Relaxed structures: RuP2

One point defect at a time was put into RuP2: P vacancy; Ru vacancy; P interstitial. The perfect cell has 24 atoms. Its lattice was held, and the atoms relaxed.

A neutral P vacancy in RuP2 (Pnnm), 24-atom cell, spin-polarized, relaxed in r2SCAN (VASP):
23
Lattice="-5.1109 0 -5.7938 5.1109 0 -5.7938 5.1109 -5.8986 0" pbc="T T T"
P 3.649 -4.944 -10.139
Ru 2.552 -2.988 -10.139
P 1.729 -0.73 -10.139
P 0.814 -3.718 -8.657
P 4.276 -2.177 -8.681
Ru -0.016 -0.016 -8.72
P 3.366 -5.179 -7.252
Ru 2.552 -2.965 -7.233
P 1.71 -0.744 -7.124
Ru 5.01 -5.868 -5.889
P 0.842 -3.691 -5.8
P 5.925 -3.718 -5.828
P -0.835 -2.177 -5.804
P 4.285 -2.231 -5.798
Ru 5.095 -0.016 -5.764
P 3.412 -5.159 -4.345
Ru 2.586 -3.035 -4.345
P 0.842 -3.691 -2.891
P 4.285 -2.231 -2.893
Ru 5.01 -5.868 -2.802
P 1.71 -0.744 -1.567
Ru 2.552 -2.965 -1.457
P 3.366 -5.179 -1.439

A neutral P vacancy in RuP2 (Pnnm), 24-atom cell, spin-polarized, relaxed in PBE (VASP):
23
Lattice="-5.1375 0 -5.7963 5.1375 0 -5.7963 5.1375 -5.9194 0" pbc="T T T"
P 3.67 -4.949 -10.144
Ru 2.565 -2.991 -10.144
P 1.739 -0.738 -10.144
P 0.818 -3.738 -8.662
P 4.299 -2.178 -8.685
Ru -0.014 -0.018 -8.72
P 3.382 -5.191 -7.255
Ru 2.564 -2.975 -7.237
P 1.718 -0.755 -7.128
Ru 5.04 -5.89 -5.886
P 0.843 -3.712 -5.801
P 5.955 -3.738 -5.828
P -0.839 -2.178 -5.806
P 4.309 -2.235 -5.801
Ru 5.123 -0.018 -5.771
P 3.428 -5.169 -4.347
Ru 2.598 -3.045 -4.347
P 0.843 -3.712 -2.893
P 4.309 -2.235 -2.894
Ru 5.04 -5.89 -2.809
P 1.718 -0.755 -1.566
Ru 2.564 -2.975 -1.457
P 3.382 -5.191 -1.439

A neutral Ru vacancy in RuP2 (Pnnm), 24-atom cell, relaxed in r2SCAN (VASP):
{"group": "C2/m", "cell": {"a": 10.222, "b": 11.588, "c": 7.805, "beta": 130.91}, "sites": [["P", "4i", 0.2186, 0, 0.1019], ["P", "4i", 0.2313, 0.5, 0.1328], ["P", "8j", 0.1006, 0.3916, 0.3779], ["P", "8j", 0.109, 0.1253, 0.3785], ["P", "8j", 0.2341, 0.2512, 0.1297], ["Ru", "2c", 0, 0, 0.5], ["Ru", "4g", 0, 0.1246, 0], ["Ru", "4g", 0, 0.3782, 0], ["Ru", "4h", 0, 0.248, 0.5]]}

A neutral Ru vacancy in RuP2 (Pnnm), 24-atom cell, relaxed in PBE (VASP):
{"group": "C2/m", "cell": {"a": 10.275, "b": 11.593, "c": 7.838, "beta": 130.95}, "sites": [["P", "4i", 0.221, 0, 0.1054], ["P", "4i", 0.2321, 0.5, 0.1341], ["P", "8j", 0.0996, 0.3911, 0.3766], ["P", "8j", 0.1087, 0.1254, 0.3773], ["P", "8j", 0.2346, 0.2511, 0.1305], ["Ru", "2c", 0, 0, 0.5], ["Ru", "4g", 0, 0.1246, 0], ["Ru", "4g", 0, 0.3781, 0], ["Ru", "4h", 0, 0.248, 0.5]]}

A neutral P interstitial in RuP2 (Pnnm), 24-atom cell, relaxed in r2SCAN (VASP):
25
Lattice="-5.1109 0 -5.7938 5.1109 0 -5.7938 5.1109 -5.8986 0" pbc="T T T"
P 3.349 -5.181 -10.081
Ru 2.578 -2.944 -10.081
P 1.755 -0.765 -10.081
P 0.84 -3.681 -8.673
P 4.221 -2.118 -8.605
Ru 5.12 -5.867 -8.519
P 5.75 -3.567 -8.186
P 3.374 -5.132 -7.158
Ru 2.559 -2.915 -7.237
P 1.754 -0.731 -7.18
P 0.639 -3.567 -6.183
P -0.89 -2.118 -5.764
P 5.951 -3.681 -5.695
P 4.297 -2.195 -5.743
Ru 0.026 -0.006 -5.722
P 3.455 -5.171 -4.287
P 0.879 -4.287 -4.287
Ru 2.724 -2.942 -4.287
P 1.76 -0.771 -4.287
Ru 0.026 -0.006 -2.853
P 4.297 -2.195 -2.832
P 3.374 -5.132 -1.416
P 1.754 -0.731 -1.395
Ru 2.559 -2.915 -1.337
Ru 5.12 -5.867 -0.055

A neutral P interstitial in RuP2 (Pnnm), 24-atom cell, relaxed in PBE (VASP):
25
Lattice="-5.1375 0 -5.7963 5.1375 0 -5.7963 5.1375 -5.9194 0" pbc="T T T"
P 3.368 -5.197 -10.086
Ru 2.599 -2.955 -10.086
P 1.768 -0.775 -10.086
P 0.847 -3.705 -8.682
P 4.241 -2.115 -8.609
Ru 5.148 -5.889 -8.534
P 5.754 -3.593 -8.133
P 3.394 -5.146 -7.155
Ru 2.578 -2.927 -7.224
P 1.767 -0.742 -7.182
P 0.617 -3.593 -6.242
P -0.897 -2.115 -5.766
P 5.984 -3.705 -5.693
P 4.325 -2.194 -5.746
Ru 0.031 -0.009 -5.726
P 3.469 -5.181 -4.289
P 0.865 -4.254 -4.289
Ru 2.744 -2.954 -4.289
P 1.773 -0.789 -4.289
Ru 0.031 -0.009 -2.853
P 4.325 -2.194 -2.832
P 3.394 -5.146 -1.424
Ru 2.578 -2.927 -1.354
P 1.767 -0.742 -1.397
Ru 5.148 -5.889 -0.044
